SnGeSbGaSe5 (P3m1)

SnGeSbGaSe5 was derived from Ge2SbGaTe5 (P3m1; itself made from Ge2Sb2Te5 by substitution) by replacing 50% of the Ge by Sn in an ordered pattern, then replacing Te by Se.

The DFT code relaxed the cell in rVV10, with the DFT code's soft PAW datasets, plane waves to 420 eV, Gaussian smearing of 0.1 eV.

Computing times, on virtual CPUs of a shared Intel Xeon (Granite Rapids) server
Method | k-points | One run
rVV10 | 10×10×2 | 3.4 min on 1 CPU
r2SCAN+rVV10 | 10×10×2 | 2.2 min on 1 CPU
One run is the wall time to compute the 9-atom cell from scratch, at fixed geometry with those k-points, plus any analysis of its bands, orbitals and charges, which differs between methods.

A machine-learned potential finds that this structure, once disturbed, distorts and gains at least 27 meV per atom. The geometry comes from the rVV10 functional, which tends to make lattice constants too large, by up to about 3%.

The crystal is trigonal (P3m1). Its primitive cell in POSCAR format:
SnGeSbGaSe5
1.0
4.0616 0 0
-2.0308 3.5175 0
0 0 16.1828
Ga Sn Ge Sb Se
1 1 1 1 5
Direct
0 0 0.3274
0.3333 0.6667 0.9005
0.6667 0.3333 0.1192
0 0 0.6643
0 0 0.0172
0.6667 0.3333 0.7868
0.3333 0.6667 0.2169
0.3333 0.6667 0.5673
0.6667 0.3333 0.4003

Property | rVV10
Band gap (eV) | 0.09
Formation energy (eV/atom) | −0.323
Volume per atom (Å³) | 25.69

With 13×13×3 k-points in place of 10×10×2, rVV10 gives a band gap of 0.02 eV.